Relaxed structures: TaPd7

In TaPd7, one Pd atom in 28 (next to 8 Pd and 4 Ta) was replaced by Li, Ag or Au. All runs used one cell of 32 atoms, in which the atoms and the lattice relaxed.

TaPd7 (C2/m), relaxed in HSE06:
{"group": "C2/m", "cell": {"a": 5.588, "b": 5.586, "c": 8.211, "beta": 109.87}, "sites": [["Pd", "2b", 0, 0.5, 0], ["Pd", "4i", 0.248, 0.5, 0.4964], ["Pd", "8j", 0.1302, 0.25, 0.7597], ["Ta", "2a", 0, 0, 0]]}

Li substituting for Pd (next to 8 Pd and 4 Ta) in TaPd7 (C2/m), 1 in 28, relaxed in r2SCAN:
{"group": "C2/m", "cell": {"a": 11.217, "b": 11.215, "c": 8.144, "beta": 110.13}, "sites": [["Li", "2a", 0, 0, 0], ["Pd", "2b", 0, 0.5, 0], ["Pd", "4e", 0.25, 0.25, 0], ["Pd", "4i", 0.1216, 0, 0.4923], ["Pd", "4i", 0.1262, 0.5, 0.4984], ["Pd", "8j", 0.064, 0.1222, 0.7668], ["Pd", "8j", 0.0642, 0.3744, 0.7554], ["Pd", "8j", 0.126, 0.2484, 0.5041], ["Pd", "8j", 0.1806, 0.1224, 0.2336], ["Pd", "8j", 0.1867, 0.3746, 0.2442], ["Ta", "4g", 0, 0.2554, 0], ["Ta", "4i", 0.2445, 0.5, 0.9998]]}

Li substituting for Pd (next to 8 Pd and 4 Ta) in TaPd7 (C2/m), 1 in 28, relaxed in PBEsol:
{"group": "C2/m", "cell": {"a": 11.121, "b": 11.119, "c": 8.104, "beta": 110.05}, "sites": [["Li", "2a", 0, 0, 0], ["Pd", "2b", 0, 0.5, 0], ["Pd", "4e", 0.25, 0.25, 0], ["Pd", "4i", 0.122, 0, 0.493], ["Pd", "4i", 0.126, 0.5, 0.4985], ["Pd", "8j", 0.0637, 0.1225, 0.7646], ["Pd", "8j", 0.0639, 0.3745, 0.7543], ["Pd", "8j", 0.126, 0.2486, 0.5039], ["Pd", "8j", 0.1814, 0.1227, 0.2357], ["Pd", "8j", 0.1869, 0.3747, 0.2454], ["Ta", "4g", 0, 0.2548, 0], ["Ta", "4i", 0.2452, 0.5, 0.9999]]}

Li substituting for Pd (next to 8 Pd and 4 Ta) in TaPd7 (C2/m), 1 in 28, relaxed in HSE06:
{"group": "C2/m", "cell": {"a": 11.247, "b": 11.244, "c": 8.102, "beta": 110.3}, "sites": [["Li", "2a", 0, 0, 0], ["Pd", "2b", 0, 0.5, 0], ["Pd", "4e", 0.25, 0.25, 0], ["Pd", "4i", 0.1213, 0, 0.4922], ["Pd", "4i", 0.1267, 0.5, 0.4991], ["Pd", "8j", 0.0644, 0.3744, 0.7563], ["Pd", "8j", 0.0644, 0.1219, 0.7693], ["Pd", "8j", 0.126, 0.2481, 0.5041], ["Pd", "8j", 0.1797, 0.1221, 0.2313], ["Pd", "8j", 0.1864, 0.3747, 0.2431], ["Ta", "4g", 0, 0.2567, 0], ["Ta", "4i", 0.2432, 0.5, 0.9997]]}

Ag substituting for Pd (next to 8 Pd and 4 Ta) in TaPd7 (C2/m), 1 in 28, relaxed in r2SCAN:
{"group": "C2/m", "cell": {"a": 11.23, "b": 11.227, "c": 8.194, "beta": 110.03}, "sites": [["Ag", "2a", 0, 0, 0], ["Pd", "2b", 0, 0.5, 0], ["Pd", "4e", 0.25, 0.25, 0], ["Pd", "4i", 0.123, 0, 0.4939], ["Pd", "4i", 0.1246, 0.5, 0.4964], ["Pd", "8j", 0.0643, 0.3749, 0.7571], ["Pd", "8j", 0.0651, 0.1251, 0.7595], ["Pd", "8j", 0.126, 0.2495, 0.5041], ["Pd", "8j", 0.1853, 0.1252, 0.2406], ["Pd", "8j", 0.1859, 0.375, 0.2428], ["Ta", "4g", 0, 0.2552, 0], ["Ta", "4i", 0.2449, 0.5, 0]]}

Ag substituting for Pd (next to 8 Pd and 4 Ta) in TaPd7 (C2/m), 1 in 28, relaxed in PBEsol:
{"group": "C2/m", "cell": {"a": 11.137, "b": 11.135, "c": 8.148, "beta": 109.98}, "sites": [["Ag", "2a", 0, 0, 0], ["Pd", "2b", 0, 0.5, 0], ["Pd", "4e", 0.25, 0.25, 0], ["Pd", "4i", 0.1232, 0, 0.4944], ["Pd", "4i", 0.1245, 0.5, 0.4967], ["Pd", "8j", 0.064, 0.3749, 0.7559], ["Pd", "8j", 0.0647, 0.1251, 0.7579], ["Pd", "8j", 0.126, 0.2496, 0.5039], ["Pd", "8j", 0.1857, 0.1252, 0.2422], ["Pd", "8j", 0.1862, 0.375, 0.2441], ["Ta", "4g", 0, 0.2546, 0], ["Ta", "4i", 0.2454, 0.5, 0.9999]]}

Ag substituting for Pd (next to 8 Pd and 4 Ta) in TaPd7 (C2/m), 1 in 28, relaxed in HSE06:
{"group": "C2/m", "cell": {"a": 11.253, "b": 11.25, "c": 8.16, "beta": 110.17}, "sites": [["Ag", "2a", 0, 0, 0], ["Pd", "2b", 0, 0.5, 0], ["Pd", "4e", 0.25, 0.25, 0], ["Pd", "4i", 0.1229, 0, 0.4937], ["Pd", "4i", 0.1247, 0.5, 0.4967], ["Pd", "8j", 0.0646, 0.3749, 0.7583], ["Pd", "8j", 0.0655, 0.1251, 0.7612], ["Pd", "8j", 0.126, 0.2495, 0.5041], ["Pd", "8j", 0.1849, 0.1252, 0.2389], ["Pd", "8j", 0.1856, 0.375, 0.2416], ["Ta", "4g", 0, 0.2559, 0], ["Ta", "4i", 0.2442, 0.5, 0]]}

Au substituting for Pd (next to 8 Pd and 4 Ta) in TaPd7 (C2/m), 1 in 28, relaxed in r2SCAN:
{"group": "C2/m", "cell": {"a": 11.222, "b": 11.221, "c": 8.209, "beta": 109.98}, "sites": [["Au", "2a", 0, 0, 0], ["Pd", "2b", 0, 0.5, 0], ["Pd", "4e", 0.25, 0.25, 0], ["Pd", "4i", 0.1237, 0, 0.4951], ["Pd", "4i", 0.1241, 0.5, 0.4958], ["Pd", "8j", 0.0644, 0.3751, 0.7577], ["Pd", "8j", 0.0651, 0.1256, 0.7579], ["Pd", "8j", 0.1262, 0.2499, 0.5046], ["Pd", "8j", 0.1855, 0.3751, 0.2423], ["Pd", "8j", 0.1862, 0.1256, 0.2421], ["Ta", "4g", 0, 0.2541, 0], ["Ta", "4i", 0.2459, 0.5, 0.9999]]}

Au substituting for Pd (next to 8 Pd and 4 Ta) in TaPd7 (C2/m), 1 in 28, relaxed in PBEsol:
{"group": "C2/m", "cell": {"a": 11.133, "b": 11.131, "c": 8.16, "beta": 109.94}, "sites": [["Au", "2a", 0, 0, 0], ["Pd", "2b", 0, 0.5, 0], ["Pd", "4e", 0.25, 0.25, 0], ["Pd", "4i", 0.1238, 0, 0.4954], ["Pd", "4i", 0.1241, 0.5, 0.4962], ["Pd", "8j", 0.064, 0.375, 0.7563], ["Pd", "8j", 0.0647, 0.1256, 0.7565], ["Pd", "8j", 0.1261, 0.2499, 0.5042], ["Pd", "8j", 0.1859, 0.3751, 0.2437], ["Pd", "8j", 0.1865, 0.1256, 0.2435], ["Ta", "4g", 0, 0.2539, 0], ["Ta", "4i", 0.2461, 0.5, 0.9999]]}

Au substituting for Pd (next to 8 Pd and 4 Ta) in TaPd7 (C2/m), 1 in 28, relaxed in HSE06:
{"group": "C2/m", "cell": {"a": 11.243, "b": 11.241, "c": 8.174, "beta": 110.11}, "sites": [["Au", "2a", 0, 0, 0], ["Pd", "2b", 0, 0.5, 0], ["Pd", "4e", 0.25, 0.25, 0], ["Pd", "4i", 0.1236, 0, 0.495], ["Pd", "4i", 0.1241, 0.5, 0.496], ["Pd", "8j", 0.0647, 0.375, 0.7589], ["Pd", "8j", 0.0655, 0.1255, 0.7596], ["Pd", "8j", 0.1262, 0.2499, 0.5046], ["Pd", "8j", 0.1852, 0.3751, 0.241], ["Pd", "8j", 0.1857, 0.1256, 0.2405], ["Ta", "4g", 0, 0.2546, 0], ["Ta", "4i", 0.2455, 0.5, 0]]}
